Relaxed structures: Al3As2Sb

In Al3As2Sb, every Al atom was replaced by Ga or In. Each began in the structure of Al3As2Sb, and the atoms and the lattice relaxed within its symmetry.

Al3As2Sb (P63mc), relaxed in r2SCAN (our DFT code):
{"group": "P6_3mc", "cell": {"a": 4.12, "c": 20.395}, "sites": [["Al", "2b", "1/3", "2/3", 0.3338], ["Al", "2b", "1/3", "2/3", 0.6746], ["Al", "2b", "1/3", "2/3", 0.9931], ["As", "2b", "1/3", "2/3", 0.4551], ["As", "2b", "1/3", "2/3", 0.7956], ["Sb", "2b", "1/3", "2/3", 0.1238]]}

Al3As2Sb (P63mc), relaxed in PBEsol (our DFT code):
{"group": "P6_3mc", "cell": {"a": 4.114, "c": 20.345}, "sites": [["Al", "2b", "1/3", "2/3", 0.3337], ["Al", "2b", "1/3", "2/3", 0.6746], ["Al", "2b", "1/3", "2/3", 0.993], ["As", "2b", "1/3", "2/3", 0.4552], ["As", "2b", "1/3", "2/3", 0.7958], ["Sb", "2b", "1/3", "2/3", 0.1237]]}

Al3As2Sb (P63mc), relaxed in LDA (SIESTA):
{"group": "P6_3mc", "cell": {"a": 4.103, "c": 20.289}, "sites": [["Al", "2b", "1/3", "2/3", 0.3337], ["Al", "2b", "1/3", "2/3", 0.6743], ["Al", "2b", "1/3", "2/3", 0.9933], ["As", "2b", "1/3", "2/3", 0.4553], ["As", "2b", "1/3", "2/3", 0.7956], ["Sb", "2b", "1/3", "2/3", 0.1238]]}

Ga3As2Sb (P63mc), relaxed in r2SCAN (our DFT code) (doubtful: two programs disagree under PBEsol):
{"group": "P6_3mc", "cell": {"a": 4.106, "c": 20.349}, "sites": [["As", "2b", "1/3", "2/3", 0.4552], ["As", "2b", "1/3", "2/3", 0.7947], ["Ga", "2b", "1/3", "2/3", 0.3336], ["Ga", "2b", "1/3", "2/3", 0.6739], ["Ga", "2b", "1/3", "2/3", 0.9941], ["Sb", "2b", "1/3", "2/3", 0.1245]]}

Ga3As2Sb (P63mc), relaxed in PBEsol (our DFT code) (doubtful: two programs disagree under PBEsol):
{"group": "P6_3mc", "cell": {"a": 4.1, "c": 20.271}, "sites": [["As", "2b", "1/3", "2/3", 0.4554], ["As", "2b", "1/3", "2/3", 0.7951], ["Ga", "2b", "1/3", "2/3", 0.3335], ["Ga", "2b", "1/3", "2/3", 0.6742], ["Ga", "2b", "1/3", "2/3", 0.9935], ["Sb", "2b", "1/3", "2/3", 0.1243]]}

In3As2Sb (P63mc), relaxed in r2SCAN (our DFT code):
{"group": "P6_3mc", "cell": {"a": 4.414, "c": 21.838}, "sites": [["As", "2b", "1/3", "2/3", 0.4555], ["As", "2b", "1/3", "2/3", 0.7951], ["In", "2b", "1/3", "2/3", 0.3336], ["In", "2b", "1/3", "2/3", 0.6739], ["In", "2b", "1/3", "2/3", 0.994], ["Sb", "2b", "1/3", "2/3", 0.124]]}

In3As2Sb (P63mc), relaxed in PBEsol (our DFT code):
{"group": "P6_3mc", "cell": {"a": 4.395, "c": 21.725}, "sites": [["As", "2b", "1/3", "2/3", 0.4556], ["As", "2b", "1/3", "2/3", 0.7953], ["In", "2b", "1/3", "2/3", 0.3335], ["In", "2b", "1/3", "2/3", 0.6739], ["In", "2b", "1/3", "2/3", 0.9938], ["Sb", "2b", "1/3", "2/3", 0.1239]]}

In3As2Sb (P63mc), relaxed in LDA (SIESTA):
{"group": "P6_3mc", "cell": {"a": 4.374, "c": 21.633}, "sites": [["As", "2b", "1/3", "2/3", 0.4556], ["As", "2b", "1/3", "2/3", 0.7951], ["In", "2b", "1/3", "2/3", 0.3335], ["In", "2b", "1/3", "2/3", 0.6736], ["In", "2b", "1/3", "2/3", 0.9942], ["Sb", "2b", "1/3", "2/3", 0.1239]]}

Ga3As2Sb (P63mc), held on the lattice of Al3As2Sb, relaxed in r2SCAN (our DFT code):
{"group": "P6_3mc", "cell": {"a": 4.12, "c": 20.395}, "sites": [["As", "2b", "1/3", "2/3", 0.4552], ["As", "2b", "1/3", "2/3", 0.7947], ["Ga", "2b", "1/3", "2/3", 0.3336], ["Ga", "2b", "1/3", "2/3", 0.6738], ["Ga", "2b", "1/3", "2/3", 0.9941], ["Sb", "2b", "1/3", "2/3", 0.1246]]}

Ga3As2Sb (P63mc), held on the lattice of Al3As2Sb, relaxed in PBEsol (our DFT code):
{"group": "P6_3mc", "cell": {"a": 4.114, "c": 20.345}, "sites": [["As", "2b", "1/3", "2/3", 0.4554], ["As", "2b", "1/3", "2/3", 0.7951], ["Ga", "2b", "1/3", "2/3", 0.3335], ["Ga", "2b", "1/3", "2/3", 0.6742], ["Ga", "2b", "1/3", "2/3", 0.9936], ["Sb", "2b", "1/3", "2/3", 0.1243]]}
